Relaxed structures: BaIr2Cu

In BaIr2Cu, a fraction x of the Ir atoms was replaced by Co. Every composition used one cell of 8 atoms with 4 of these sites, and the atoms and the lattice relaxed.

BaIr2Cu (Cm), relaxed in r2SCAN:
{"group": "Cm", "cell": {"a": 7.554, "b": 4.359, "c": 6.07, "beta": 114.43}, "sites": [["Ba", "2a", 0.4997, 0.5, 0.0002], ["Cu", "2a", 0.3169, 0.5, 0.4505], ["Ir", "2a", 0.0087, 0.5, 0.528], ["Ir", "2a", 0.1865, 0, 0.5567]]}

BaIr2Cu (Cm), relaxed in PBEsol:
{"group": "Cm", "cell": {"a": 7.513, "b": 4.336, "c": 5.993, "beta": 114.62}, "sites": [["Ba", "2a", 0.4995, 0.5, 0.9993], ["Cu", "2a", 0.3158, 0.5, 0.4471], ["Ir", "2a", 0.0098, 0.5, 0.5309], ["Ir", "2a", 0.1868, 0, 0.5581]]}

Ba2CoIr3Cu2 (Pm), spin-polarized, relaxed in PBEsol:
{"group": "Pm", "cell": {"a": 5.996, "b": 4.271, "c": 7.362, "beta": 113.77}, "sites": [["Ba", "1a", 0.9973, 0, 0.9986], ["Ba", "1b", 0.5019, 0.5, 0.501], ["Co", "1b", 0.5237, 0.5, 0.9903], ["Cu", "1a", 0.622, 0, 0.1818], ["Cu", "1b", 0.1403, 0.5, 0.6889], ["Ir", "1a", 0.0214, 0, 0.4904], ["Ir", "1a", 0.3773, 0, 0.8205], ["Ir", "1b", 0.8634, 0.5, 0.3049]]}

Ba2CoIr3Cu2 (Pm), spin-polarized, relaxed in HSE06:
{"group": "Pm", "cell": {"a": 6.126, "b": 4.347, "c": 7.404, "beta": 113.93}, "sites": [["Ba", "1a", 0.9953, 0, 0.9954], ["Ba", "1b", 0.496, 0.5, 0.4981], ["Co", "1b", 0.522, 0.5, 0.9918], ["Cu", "1a", 0.6234, 0, 0.1832], ["Cu", "1b", 0.1402, 0.5, 0.6907], ["Ir", "1a", 0.0214, 0, 0.4852], ["Ir", "1a", 0.3757, 0, 0.8172], ["Ir", "1b", 0.8731, 0.5, 0.3147]]}

BaCoIrCu (Cm), spin-polarized, relaxed in r2SCAN:
{"group": "Cm", "cell": {"a": 7.335, "b": 4.237, "c": 6.125, "beta": 113.61}, "sites": [["Ba", "2a", 0.4998, 0.5, 0.0001], ["Co", "2a", 0.4898, 0, 0.4694], ["Cu", "2a", 0.1839, 0, 0.5516], ["Ir", "2a", 0.3146, 0.5, 0.4435]]}

BaCoIrCu (Cm), spin-polarized, relaxed in PBEsol:
{"group": "Cm", "cell": {"a": 7.25, "b": 4.184, "c": 5.997, "beta": 113.81}, "sites": [["Ba", "2a", 0.4995, 0.5, 0.9986], ["Co", "2a", 0.0114, 0.5, 0.534], ["Cu", "2a", 0.3153, 0.5, 0.4458], ["Ir", "2a", 0.1857, 0, 0.5569]]}

Ba2Co3IrCu2 (Pm), spin-polarized, relaxed in PBEsol:
{"group": "Pm", "cell": {"a": 5.926, "b": 4.124, "c": 7.127, "beta": 113.6}, "sites": [["Ba", "1a", 0.995, 0, 0.9982], ["Ba", "1b", 0.997, 0.5, 0.4977], ["Co", "1a", 0.4464, 0, 0.8107], ["Co", "1a", 0.4682, 0, 0.4908], ["Co", "1b", 0.4448, 0.5, 0.3195], ["Cu", "1a", 0.5549, 0, 0.1931], ["Cu", "1b", 0.5589, 0.5, 0.6797], ["Ir", "1b", 0.464, 0.5, 0.9867]]}

Ba2Co3IrCu2 (Pm), spin-polarized, relaxed in HSE06 (doubtful):
{"group": "Pm", "cell": {"a": 5.992, "b": 4.3, "c": 7.561, "beta": 112.94}, "sites": [["Ba", "1a", 0.9985, 0, 0.9997], ["Ba", "1b", 0.9917, 0.5, 0.4996], ["Co", "1a", 0.4348, 0, 0.8133], ["Co", "1a", 0.4796, 0, 0.4914], ["Co", "1b", 0.4345, 0.5, 0.3112], ["Cu", "1a", 0.5623, 0, 0.1878], ["Cu", "1b", 0.5421, 0.5, 0.6779], ["Ir", "1b", 0.4857, 0.5, 0.9956]]}

BaCo2Cu (Cm), spin-polarized, relaxed in r2SCAN:
{"group": "Cm", "cell": {"a": 7.084, "b": 4.09, "c": 6.092, "beta": 112.7}, "sites": [["Ba", "2a", 0.4986, 0.5, 0.9956], ["Co", "2a", 0.3135, 0.5, 0.4406], ["Co", "2a", 0.4899, 0, 0.4697], ["Cu", "2a", 0.1861, 0, 0.5588]]}

BaCo2Cu (Cm), spin-polarized, relaxed in PBEsol:
{"group": "Cm", "cell": {"a": 6.995, "b": 4.041, "c": 5.931, "beta": 113.21}, "sites": [["Ba", "2a", 0.0013, 0, 0.0033], ["Co", "2a", 0.0115, 0.5, 0.5342], ["Co", "2a", 0.1855, 0, 0.5568], ["Cu", "2a", 0.3136, 0.5, 0.4411]]}
